Relaxed structures: Cu4SiCO6

Hydrostatic pressure was applied to Cu4SiCO6. The atoms and the lattice relaxed at each pressure.

Cu4SiCO6 (C2), relaxed in PBE (GPAW):
{"group": "C2", "cell": {"a": 5.941, "b": 11.371, "c": 5.816, "beta": 115.25}, "sites": [["C", "2a", 0, 0.2266, 0], ["Cu", "2a", 0, 0.7091, 0], ["Cu", "2b", 0, 0.7073, 0.5], ["Cu", "4c", 0.24, 0.5221, 0.7419], ["O", "2a", 0, 0.1098, 0], ["O", "2b", 0, 0.4266, 0.5], ["O", "4c", 0.0598, 0.285, 0.2054], ["O", "4c", 0.2261, 0.7131, 0.3433], ["Si", "2b", 0, 0.2802, 0.5]]}

Cu4SiCO6 (C2), at 2 GPa, relaxed in PBE (GPAW):
{"group": "C2", "cell": {"a": 5.849, "b": 11.11, "c": 5.721, "beta": 113.6}, "sites": [["C", "2a", 0, 0.2285, 0], ["Cu", "2a", 0, 0.7051, 0], ["Cu", "2b", 0, 0.7073, 0.5], ["Cu", "4c", 0.2409, 0.522, 0.7459], ["O", "2a", 0, 0.1093, 0], ["O", "2b", 0, 0.4296, 0.5], ["O", "4c", 0.0741, 0.2878, 0.2084], ["O", "4c", 0.2304, 0.7101, 0.3398], ["Si", "2b", 0, 0.2803, 0.5]]}

Cu4SiCO6 (C2), at 4 GPa, relaxed in PBE (GPAW):
{"group": "C2", "cell": {"a": 5.779, "b": 10.859, "c": 5.631, "beta": 112.0}, "sites": [["C", "2a", 0, 0.2299, 0], ["Cu", "2a", 0, 0.7016, 0], ["Cu", "2b", 0, 0.7078, 0.5], ["Cu", "4c", 0.2411, 0.5217, 0.75], ["O", "2a", 0, 0.1084, 0], ["O", "2b", 0, 0.4326, 0.5], ["O", "4c", 0.086, 0.2902, 0.2096], ["O", "4c", 0.2347, 0.7077, 0.3368], ["Si", "2b", 0, 0.2803, 0.5]]}

Cu4SiCO6 (C2), at 8 GPa, relaxed in PBE (GPAW):
{"group": "C2", "cell": {"a": 5.689, "b": 10.371, "c": 5.471, "beta": 109.05}, "sites": [["C", "2a", 0, 0.2318, 0], ["Cu", "2a", 0, 0.696, 0], ["Cu", "2b", 0, 0.7102, 0.5], ["Cu", "4c", 0.241, 0.5205, 0.7573], ["O", "2a", 0, 0.1053, 0], ["O", "2b", 0, 0.4387, 0.5], ["O", "4c", 0.1042, 0.2942, 0.2081], ["O", "4c", 0.2423, 0.7042, 0.332], ["Si", "2b", 0, 0.2802, 0.5]]}
